Relaxed structures: NbVMoAl

Superlattices of NbVMoAl and NbVCrAl were built with (010) interfaces. Each has n planes of Mo and then n of Cr, and n was varied. Indices refer to the conventional cell of the ordered crystal (Ama2). Each stands free: its atoms and lattice relaxed, so the two kinds of layer share one in-plane lattice. The two pure crystals are given unstrained, in the same structure.

Nb2V2CrMoAl2 (Pm), 1 + 1 superlattice, spin-polarized, relaxed in PBEsol (VASP):
{"group": "Pm", "cell": {"a": 4.856, "b": 4.896, "c": 4.94, "beta": 91.94}, "sites": [["Al", "1a", 0.0018, 0, 0.5152], ["Al", "1b", 0.4841, 0.5, 0.9975], ["Cr", "1b", 0.239, 0.5, 0.4923], ["Mo", "1a", 0.506, 0, 0.7609], ["Nb", "1a", 0.4816, 0, 0.2534], ["Nb", "1b", 0.7509, 0.5, 0.5123], ["V", "2c", 0.9919, 0.2484, 0.0106]]}

Nb2V2CrMoAl2 (Pmn21), 2 + 2 superlattice, relaxed in PBEsol (VASP):
{"group": "Pmn2_1", "cell": {"a": 4.907, "b": 6.774, "c": 7.057}, "sites": [["Al", "2a", 0, 0.4898, 0.2581], ["Al", "2a", 0, 0.991, 0.7554], ["Cr", "2a", 0, 0.1097, 0.1226], ["Mo", "2a", 0, 0.6173, 0.6284], ["Nb", "2a", 0, 0.3752, 0.8886], ["Nb", "2a", 0, 0.8906, 0.3792], ["V", "4b", 0.2465, 0.7537, 0.0102]]}

NbVCrAl (Ama2), relaxed in PBEsol (VASP):
{"group": "Ama2", "cell": {"a": 4.873, "b": 6.628, "c": 7.0}, "sites": [["Al", "4b", 0.25, 0.267, 0.7435], ["Cr", "4b", 0.25, 0.1417, 0.377], ["Nb", "4b", 0.25, 0.3671, 0.1176], ["V", "4a", 0, 0, 0.9855]]}
